Relaxed structures: Ag3Li3Ga2

In Ag3Li3Ga2, one Ag atom in 9 was replaced by Cd or In. All runs used one cell of 24 atoms, in which the atoms and the lattice relaxed.

Cd substituting for Ag in Ag3Li3Ga2 (P-6m2), 1 in 9, relaxed in PBEsol (VASP):
24
Lattice="-2.8218 -4.9223 4.4772 5.6737 -0.0174 4.4772 -2.8587 4.9514 4.4859" pbc="T T T"
Li -0.014 -1.609 2.212
Ga -2.821 -4.922 4.477
Ag -1.431 -2.462 4.493
Cd 1.385 -2.494 4.477
Ag 2.834 -0.005 4.488
Ga -0.036 0.073 4.455
Ag -1.45 2.477 4.488
Ag 1.417 2.456 4.481
Li -1.39 -4.105 6.719
Ga -2.841 -1.633 6.72
Li -0.007 -1.611 6.738
Ga 2.856 -1.634 6.748
Li -1.406 0.811 6.702
Li 1.418 0.826 6.72
Li 4.255 0.824 6.706
Li -4.257 0.861 6.721
Ga 0.006 3.302 6.692
Li 2.834 3.284 6.734
Ag -2.855 0.004 8.947
Ag 1.414 -2.482 8.952
Ga 0.038 -0.056 8.985
Ag 2.829 0.011 8.959
Ag 1.406 2.469 8.952
Li -1.407 0.804 11.229

In substituting for Ag in Ag3Li3Ga2 (P-6m2), 1 in 9, relaxed in PBEsol (VASP):
24
Lattice="-2.8347 -4.9411 4.4858 5.6965 -0.0157 4.4858 -2.8609 4.9553 4.4846" pbc="T T T"
Li -0.031 -1.613 2.206
Li 1.429 0.813 2.25
Ga -2.826 -4.936 4.486
Ag -1.448 -2.474 4.506
In 1.384 -2.506 4.486
Ag 2.866 0.006 4.502
Ga -0.042 0.093 4.463
Ag -1.443 2.479 4.485
Ag 1.433 2.451 4.488
Ga -2.841 -1.641 6.728
Li -1.405 0.801 6.698
Li 1.42 0.819 6.728
Li 4.27 0.823 6.716
Ga 0.015 3.308 6.697
Li 2.849 3.285 6.74
Li -0.008 -1.619 6.758
Ga 2.873 -1.643 6.759
Ag 1.426 -2.491 8.971
Ga 0.06 -0.084 8.993
Ag -2.865 -0.019 8.95
Ag 2.84 0.014 8.968
Ag 1.439 2.477 8.954
Li -1.411 0.779 11.25
Li 1.42 0.829 11.206
